Relaxed structures: Zn4SSeTe2

In Zn4SSeTe2, every Zn atom was replaced by Mg, Cu or Cd. Each began in the structure of Zn4SSeTe2, and the atoms and the lattice relaxed within its symmetry.

Zn4SSeTe2 (P3m1), relaxed in LDA (GPAW):
{"group": "P3m1", "cell": {"a": 4.035, "c": 13.197}, "sites": [["S", "1a", 0, 0, 0.9315], ["Se", "1b", "1/3", "2/3", 0.6994], ["Te", "1b", "1/3", "2/3", 0.1741], ["Te", "1c", "2/3", "1/3", 0.4433], ["Zn", "1a", 0, 0, 0.7571], ["Zn", "1b", "1/3", "2/3", 0.5178], ["Zn", "1b", "1/3", "2/3", 0.9782], ["Zn", "1c", "2/3", "1/3", 0.2486]]}

Zn4SSeTe2 (P3m1), relaxed in PBEsol+D3(BJ) (SIESTA):
{"group": "P3m1", "cell": {"a": 4.052, "c": 13.231}, "sites": [["S", "1a", 0, 0, 0.9321], ["Se", "1b", "1/3", "2/3", 0.7012], ["Te", "1b", "1/3", "2/3", 0.1724], ["Te", "1c", "2/3", "1/3", 0.4435], ["Zn", "1a", 0, 0, 0.7579], ["Zn", "1b", "1/3", "2/3", 0.5194], ["Zn", "1b", "1/3", "2/3", 0.9752], ["Zn", "1c", "2/3", "1/3", 0.2484]]}

Cu4SSeTe2 (P3m1), relaxed in r2SCAN (our DFT code):
{"group": "P3m1", "cell": {"a": 3.843, "c": 13.444}, "sites": [["Cu", "1a", 0, 0, 0.7647], ["Cu", "1b", "1/3", "2/3", 0.5275], ["Cu", "1b", "1/3", "2/3", 0.972], ["Cu", "1c", "2/3", "1/3", 0.2515], ["S", "1a", 0, 0, 0.9325], ["Se", "1b", "1/3", "2/3", 0.6995], ["Te", "1b", "1/3", "2/3", 0.1651], ["Te", "1c", "2/3", "1/3", 0.4372]]}

Cu4SSeTe2 (P3m1), relaxed in PBEsol (our DFT code):
{"group": "P3m1", "cell": {"a": 3.793, "c": 13.403}, "sites": [["Cu", "1a", 0, 0, 0.766], ["Cu", "1b", "1/3", "2/3", 0.5285], ["Cu", "1b", "1/3", "2/3", 0.9717], ["Cu", "1c", "2/3", "1/3", 0.2518], ["S", "1a", 0, 0, 0.9327], ["Se", "1b", "1/3", "2/3", 0.6997], ["Te", "1b", "1/3", "2/3", 0.1631], ["Te", "1c", "2/3", "1/3", 0.4364]]}

Cd4SSeTe2 (P3m1), relaxed in LDA (GPAW):
{"group": "P3m1", "cell": {"a": 4.336, "c": 14.158}, "sites": [["Cd", "1a", 0, 0, 0.7567], ["Cd", "1b", "1/3", "2/3", 0.5175], ["Cd", "1b", "1/3", "2/3", 0.9778], ["Cd", "1c", "2/3", "1/3", 0.2485], ["S", "1a", 0, 0, 0.9332], ["Se", "1b", "1/3", "2/3", 0.7005], ["Te", "1b", "1/3", "2/3", 0.1733], ["Te", "1c", "2/3", "1/3", 0.4426]]}

Cd4SSeTe2 (P3m1), relaxed in PBEsol+D3(BJ) (SIESTA):
{"group": "P3m1", "cell": {"a": 4.332, "c": 14.209}, "sites": [["Cd", "1a", 0, 0, 0.7573], ["Cd", "1b", "1/3", "2/3", 0.5195], ["Cd", "1b", "1/3", "2/3", 0.9759], ["Cd", "1c", "2/3", "1/3", 0.2486], ["S", "1a", 0, 0, 0.933], ["Se", "1b", "1/3", "2/3", 0.7018], ["Te", "1b", "1/3", "2/3", 0.1716], ["Te", "1c", "2/3", "1/3", 0.4424]]}
